Relaxed structures: Hf4Ir3Cu

In Hf4Ir3Cu, one Ir atom in 12 (8-fold site) was replaced by Mn, Ni or Ag. All runs used one cell of 32 atoms, in which the atoms and the lattice relaxed.

Hf4Ir3Cu (I4/mmm), relaxed in PBEsol:
{"group": "I4/mmm", "cell": {"a": 4.629, "c": 12.731}, "sites": [["Cu", "2b", 0, 0, 0.5], ["Hf", "8g", 0, 0.5, 0.1241], ["Ir", "2a", 0, 0, 0], ["Ir", "4e", 0, 0, 0.2645]]}

Mn substituting for Ir (8-fold site) in Hf4Ir3Cu (I4/mmm), 1 in 12, relaxed in r2SCAN:
{"group": "I4/mmm", "cell": {"a": 6.57, "c": 25.444}, "sites": [["Cu", "4c", 0, 0.5, 0], ["Cu", "4e", 0, 0, 0.2469], ["Hf", "16m", 0.2466, 0.2466, 0.0611], ["Hf", "16m", 0.2486, 0.2486, 0.3125], ["Ir", "2b", 0, 0, 0.5], ["Ir", "4d", 0, 0.5, 0.25], ["Ir", "4e", 0, 0, 0.1298], ["Ir", "4e", 0, 0, 0.3705], ["Ir", "8g", 0, 0.5, 0.1203], ["Mn", "2a", 0, 0, 0]]}

Mn substituting for Ir (8-fold site) in Hf4Ir3Cu (I4/mmm), 1 in 12, relaxed in PBEsol:
{"group": "I4/mmm", "cell": {"a": 6.541, "c": 25.168}, "sites": [["Cu", "4c", 0, 0.5, 0], ["Cu", "4e", 0, 0, 0.2469], ["Hf", "16m", 0.2462, 0.2462, 0.0612], ["Hf", "16m", 0.2484, 0.2484, 0.3126], ["Ir", "2b", 0, 0, 0.5], ["Ir", "4d", 0, 0.5, 0.25], ["Ir", "4e", 0, 0, 0.1292], ["Ir", "4e", 0, 0, 0.3721], ["Ir", "8g", 0, 0.5, 0.121], ["Mn", "2a", 0, 0, 0]]}

Ni substituting for Ir (8-fold site) in Hf4Ir3Cu (I4/mmm), 1 in 12, relaxed in r2SCAN:
{"group": "I4/mmm", "cell": {"a": 6.525, "c": 25.99}, "sites": [["Cu", "4c", 0, 0.5, 0], ["Cu", "4e", 0, 0, 0.2467], ["Hf", "16m", 0.2471, 0.2471, 0.0612], ["Hf", "16m", 0.2488, 0.2488, 0.312], ["Ir", "2b", 0, 0, 0.5], ["Ir", "4d", 0, 0.5, 0.25], ["Ir", "4e", 0, 0, 0.1336], ["Ir", "4e", 0, 0, 0.3683], ["Ir", "8g", 0, 0.5, 0.1166], ["Ni", "2a", 0, 0, 0]]}

Ni substituting for Ir (8-fold site) in Hf4Ir3Cu (I4/mmm), 1 in 12, relaxed in PBEsol:
{"group": "I4/mmm", "cell": {"a": 6.5, "c": 25.627}, "sites": [["Cu", "4c", 0, 0.5, 0], ["Cu", "4e", 0, 0, 0.2462], ["Hf", "16m", 0.2468, 0.2468, 0.0614], ["Hf", "16m", 0.2482, 0.2482, 0.3122], ["Ir", "2b", 0, 0, 0.5], ["Ir", "4d", 0, 0.5, 0.25], ["Ir", "4e", 0, 0, 0.1325], ["Ir", "4e", 0, 0, 0.3707], ["Ir", "8g", 0, 0.5, 0.1186], ["Ni", "2a", 0, 0, 0]]}

Ag substituting for Ir (8-fold site) in Hf4Ir3Cu (I4/mmm), 1 in 12, relaxed in r2SCAN:
{"group": "I4/mmm", "cell": {"a": 6.561, "c": 26.085}, "sites": [["Ag", "2a", 0, 0, 0], ["Cu", "4c", 0, 0.5, 0], ["Cu", "4e", 0, 0, 0.2488], ["Hf", "16m", 0.246, 0.246, 0.4368], ["Hf", "16m", 0.2498, 0.2498, 0.1887], ["Ir", "2b", 0, 0, 0.5], ["Ir", "4d", 0, 0.5, 0.25], ["Ir", "4e", 0, 0, 0.1335], ["Ir", "4e", 0, 0, 0.3637], ["Ir", "8g", 0, 0.5, 0.1171]]}

Ag substituting for Ir (8-fold site) in Hf4Ir3Cu (I4/mmm), 1 in 12, relaxed in PBEsol:
{"group": "I4/mmm", "cell": {"a": 6.537, "c": 25.698}, "sites": [["Ag", "2a", 0, 0, 0], ["Cu", "4c", 0, 0.5, 0], ["Cu", "4e", 0, 0, 0.2486], ["Hf", "16m", 0.2465, 0.2465, 0.4368], ["Hf", "16m", 0.2499, 0.2499, 0.1886], ["Ir", "2b", 0, 0, 0.5], ["Ir", "4d", 0, 0.5, 0.25], ["Ir", "4e", 0, 0, 0.1324], ["Ir", "4e", 0, 0, 0.3655], ["Ir", "8g", 0, 0.5, 0.1193]]}
